Relaxed structures: LaYAuZn

One point defect at a time was put into LaYAuZn: Au-on-Zn antisite; La-on-Au antisite. The perfect cell has 32 atoms. Its lattice was held, and the atoms relaxed.

LaYAuZn (F-43m), relaxed in r2SCAN (our DFT code):
{"group": "F-43m", "cell": {"a": 7.359}, "sites": [["Au", "4d", 0.25, 0.25, 0.75], ["La", "4a", 0, 0, 0], ["Y", "4b", 0, 0, 0.5], ["Zn", "4c", 0.25, 0.25, 0.25]]}

LaYAuZn (F-43m), relaxed in optPBE-vdW (VASP):
{"group": "F-43m", "cell": {"a": 7.402}, "sites": [["Au", "4d", 0.25, 0.25, 0.75], ["La", "4a", 0, 0, 0], ["Y", "4b", 0, 0, 0.5], ["Zn", "4c", 0.25, 0.25, 0.25]]}

LaYAuZn (F-43m), relaxed in r2SCAN+SOC (our DFT code):
{"group": "F-43m", "cell": {"a": 7.348}, "sites": [["Au", "4d", 0.25, 0.25, 0.75], ["La", "4a", 0, 0, 0], ["Y", "4b", 0, 0, 0.5], ["Zn", "4c", 0.25, 0.25, 0.25]]}

A neutral Au-on-Zn antisite in LaYAuZn (F-43m), 32-atom cell, relaxed in r2SCAN (our DFT code):
{"group": "F-43m", "cell": {"a": 14.718}, "sites": [["Au", "4a", 0, 0, 0], ["Au", "4c", 0.25, 0.25, 0.25], ["Au", "4d", 0.25, 0.25, 0.75], ["Au", "24f", 0, 0, 0.2568], ["La", "16e", 0.1259, 0.1259, 0.1259], ["La", "16e", 0.127, 0.127, 0.627], ["Y", "16e", 0.1222, 0.1222, 0.8778], ["Y", "16e", 0.124, 0.124, 0.376], ["Zn", "4b", 0, 0, 0.5], ["Zn", "24g", 0, 0.25, 0.75]]}

A neutral Au-on-Zn antisite in LaYAuZn (F-43m), 32-atom cell, relaxed in PBEsol (our DFT code):
{"group": "F-43m", "cell": {"a": 14.529}, "sites": [["Au", "4a", 0, 0, 0], ["Au", "4c", 0.25, 0.25, 0.25], ["Au", "4d", 0.25, 0.25, 0.75], ["Au", "24f", 0, 0, 0.2572], ["La", "16e", 0.1253, 0.1253, 0.1253], ["La", "16e", 0.1269, 0.1269, 0.6269], ["Y", "16e", 0.1225, 0.1225, 0.8775], ["Y", "16e", 0.1245, 0.1245, 0.3755], ["Zn", "4b", 0, 0, 0.5], ["Zn", "24g", 0.0001, 0.25, 0.25]]}

A neutral Au-on-Zn antisite in LaYAuZn (F-43m), 32-atom cell, relaxed in optPBE-vdW (VASP):
{"group": "F-43m", "cell": {"a": 14.804}, "sites": [["Au", "4a", 0, 0, 0], ["Au", "4c", 0.25, 0.25, 0.25], ["Au", "4d", 0.25, 0.25, 0.75], ["Au", "24f", 0, 0, 0.2562], ["La", "16e", 0.1257, 0.1257, 0.1257], ["La", "16e", 0.1269, 0.1269, 0.6269], ["Y", "16e", 0.1225, 0.1225, 0.8775], ["Y", "16e", 0.1241, 0.1241, 0.3759], ["Zn", "4b", 0, 0, 0.5], ["Zn", "24g", 0.0001, 0.25, 0.25]]}

A neutral Au-on-Zn antisite in LaYAuZn (F-43m), 32-atom cell, relaxed in r2SCAN+SOC (our DFT code):
{"group": "F-43m", "cell": {"a": 14.697}, "sites": [["Au", "4a", 0, 0, 0], ["Au", "4c", 0.25, 0.25, 0.25], ["Au", "4d", 0.25, 0.25, 0.75], ["Au", "24f", 0, 0, 0.2581], ["La", "16e", 0.1256, 0.1256, 0.1256], ["La", "16e", 0.1273, 0.1273, 0.6273], ["Y", "16e", 0.1217, 0.1217, 0.8783], ["Y", "16e", 0.1241, 0.1241, 0.3759], ["Zn", "4b", 0, 0, 0.5], ["Zn", "24g", 0, 0.25, 0.25]]}

A neutral La-on-Au antisite in LaYAuZn (F-43m), 32-atom cell, relaxed in r2SCAN (our DFT code):
{"group": "F-43m", "cell": {"a": 14.718}, "sites": [["Au", "4c", 0.25, 0.25, 0.25], ["Au", "24f", 0, 0, 0.2483], ["La", "4d", 0.25, 0.25, 0.75], ["La", "16e", 0.1278, 0.1278, 0.6278], ["La", "16e", 0.1321, 0.1321, 0.1321], ["Y", "16e", 0.1128, 0.1128, 0.8872], ["Y", "16e", 0.1194, 0.1194, 0.3806], ["Zn", "4a", 0, 0, 0], ["Zn", "4b", 0, 0, 0.5], ["Zn", "24g", 0.0106, 0.25, 0.75]]}

A neutral La-on-Au antisite in LaYAuZn (F-43m), 32-atom cell, relaxed in PBEsol (our DFT code):
{"group": "F-43m", "cell": {"a": 14.529}, "sites": [["Au", "4c", 0.25, 0.25, 0.25], ["Au", "24f", 0, 0, 0.2483], ["La", "4d", 0.25, 0.25, 0.75], ["La", "16e", 0.1276, 0.1276, 0.6276], ["La", "16e", 0.1312, 0.1312, 0.1312], ["Y", "16e", 0.1138, 0.1138, 0.8862], ["Y", "16e", 0.1201, 0.1201, 0.3799], ["Zn", "4a", 0, 0, 0], ["Zn", "4b", 0, 0, 0.5], ["Zn", "24g", 0.0096, 0.25, 0.75]]}

A neutral La-on-Au antisite in LaYAuZn (F-43m), 32-atom cell, relaxed in optPBE-vdW (VASP):
{"group": "F-43m", "cell": {"a": 14.804}, "sites": [["Au", "4c", 0.25, 0.25, 0.25], ["Au", "24f", 0, 0, 0.2473], ["La", "4d", 0.25, 0.25, 0.75], ["La", "16e", 0.1266, 0.1266, 0.6266], ["La", "16e", 0.1315, 0.1315, 0.1315], ["Y", "16e", 0.114, 0.114, 0.886], ["Y", "16e", 0.1203, 0.1203, 0.3797], ["Zn", "4a", 0, 0, 0], ["Zn", "4b", 0, 0, 0.5], ["Zn", "24g", 0.0101, 0.25, 0.75]]}

A neutral La-on-Au antisite in LaYAuZn (F-43m), 32-atom cell, relaxed in r2SCAN+SOC (our DFT code):
{"group": "F-43m", "cell": {"a": 14.697}, "sites": [["Au", "4c", 0.25, 0.25, 0.25], ["Au", "24f", 0, 0, 0.2485], ["La", "4d", 0.25, 0.25, 0.75], ["La", "16e", 0.1277, 0.1277, 0.6277], ["La", "16e", 0.1321, 0.1321, 0.1321], ["Y", "16e", 0.1127, 0.1127, 0.8873], ["Y", "16e", 0.1198, 0.1198, 0.3802], ["Zn", "4a", 0, 0, 0], ["Zn", "4b", 0, 0, 0.5], ["Zn", "24g", 0.011, 0.25, 0.75]]}
